Computed properties of Lu3GeN3O2 (Fmm2)

Lu3GeN3O2 was modelled from La3GeN3O2 (Fmm2; itself made from La3SiN3O2 by substitution) by replacing La by Lu.

Method
r2SCAN: meta-GGA DFT (VASP), gave the structure
HSE06@PBE: hybrid DFT (GPAW), at the r2SCAN geometry
PBEsol: plane-wave DFT (VASP), relaxed for itself

Computing times, on virtual CPUs of a shared Intel Xeon server
Method | k-points | One run
r2SCAN (VASP) | 4×4×4 | not given
r2SCAN (GPAW) | 4×4×4 | 95 min on 8 CPUs
PBEsol (VASP) | 4×4×4 | not given
HSE06@PBE (GPAW) | 2×2×2 | 8.2 min on 6 CPUs
One run is the wall time to compute the 18-atom cell from scratch, at fixed geometry with those k-points, plus any analysis of its bands, orbitals and charges, which differs between methods.

A machine-learned potential finds that this structure, once disturbed, distorts and gains at least 16 meV per atom.

Properties
Method | Band gap (eV) | Formation energy (eV/atom) | Volume per atom (Å³)
r2SCAN | 3.01 | −2.056 | 11.97
HSE06@PBE | 3.88 | n/a | n/a
PBEsol | 2.51 | −1.914 | 11.78

In r2SCAN the gap is indirect; the valence edge is mainly N p; the conduction edge is mainly Lu d. RevTPSS in the program VASP has no result, as it failed a test of convergence.

Stability
At 0 K, the machine-learned potential MACE-MPA-0 finds it unstable, with imaginary vibration at the zone centre (down to 71i cm⁻¹).

Structure
The crystal is orthorhombic (Fmm2). Its primitive cell in fractional coordinates:
a, b, c = 7.027, 6.268, 7.075 Å; α, β, γ = 63.22°, 52.77°, 64.01°
N 0.7047 0.9884 0.0116
N 0.1981 0.7966 0.5145
N 0.5093 0.4855 0.2034
N 0.9884 0.7047 0.2953
N 0.7966 0.1981 0.4907
N 0.4855 0.5093 0.8019
O 0.4896 0.0038 0.5104
O 0.0038 0.4896 0.9962
O 0.0131 0.2965 0.7035
O 0.2965 0.0131 0.9869
Ge 0.7445 0.2497 0.7503
Ge 0.2497 0.7445 0.2555
Lu 0.6735 0.6735 0.3265
Lu 0.3325 0.3325 0.6675
Lu 0.8199 0.1728 0.1801
Lu 0.1728 0.8199 0.8272
Lu 0.2608 0.2608 0.2392
Lu 0.7608 0.7608 0.7392